Computed properties of Co3Pt2PdNi2 (Pmmm)

This crystal was modelled from Fe3Pt2PdNi2 (Pmmm; itself made from Fe3Pt2Ni3 by substitution) by replacing Fe by Co.

How was it computed?
We optimised the atoms and lattice with plane-wave PBEsol in VASP, keeping the symmetry. We then ran r2SCAN-L (VASP) on the result. For comparison we relaxed it with the machine-learned potential SevenNet-0.

Computing times, on virtual CPUs of a shared Intel Xeon server
Method | k-points | One run
PBEsol (VASP) | 9×10×5 | not given
r2SCAN-L (VASP) | 9×10×5 | not given
r2SCAN (VASP) | 9×10×5 | not given
SevenNet-0 | n/a | under 1 s on 1 CPU
PBEsol+DMFT (w2dynamics) | 10×10×6 | 18 min on 16 CPUs
One run is the wall time to compute the 8-atom cell from scratch, at fixed geometry with those k-points, plus any analysis of its bands, orbitals and charges, which differs between methods. DMFT's k-points and times are for primitive cells, which can have fewer atoms, and one run covers its bands and all the iterations of its loop.

The anisotropy is the energy with the spins across an axis, as a mean over such directions, less that with them along it. Here that axis is the orthorhombic axis of 7.36 Å. It is the spin-orbit part alone, with no dipolar or shape energy, for a perfectly ordered crystal at 0 K, from the magnetic force theorem on a finer k-mesh than the one listed (in the first method, 18×18×9). In tests on 17 metals, PBEsol gave the measured sign for 16, but came within a factor of two for only 10. r2SCAN-L is an orbital-free form of r2SCAN, which takes the density's Laplacian in place of the kinetic energy density. The spins were started parallel, and another order may lie lower.

Where are the atoms?
The crystal is orthorhombic (Pmmm). Its primitive cell in extended XYZ format, in Å:
8
Lattice="3.6668 0 0 0 3.6289 0 0 0 7.3602" pbc="T T T"
Co 1.833 1.814 1.931
Co 1.833 1.814 5.429
Co 0 1.814 3.68
Ni 0 1.814 0
Ni 1.833 0 3.68
Pd 1.833 0 0
Pt 0 0 1.916
Pt 0 0 5.445

What does the calculation predict?
Method | Formation energy (eV/atom) | Spin moment per atom (μB) | Volume per atom (Å³) | Magnetocrystalline anisotropy (positive for an easy axis), in meV/atom
PBEsol | −0.036 | 1.01 | 12.24 | −0.236
SevenNet-0 | −0.037 | n/a | 12.80 | n/a
r2SCAN-L | n/a | 1.03 | n/a | n/a

It has no band gap in PBEsol, and the states at the Fermi level are mainly Co d and Ni d. Dynamical mean-field theory (PBEsol+DMFT in w2dynamics; U = 7.3 eV and J = 0.88 eV on Co d; U = 8.5 eV and J = 0.93 eV on Ni d; U = 5.1 eV and J = 0.7 eV on Pd d) describes the paramagnet at 600 K. Such results depend on U and J. The paramagnet is a metal whose quasiparticles are damped, so its mass enhancement is rough. It has a mass enhancement of 3.1 and unscreened d moments of up to 1.4 μB.

What is known of its stability?
At 0 K, SevenNet-0 finds no imaginary vibration in a supercell of 32 atoms.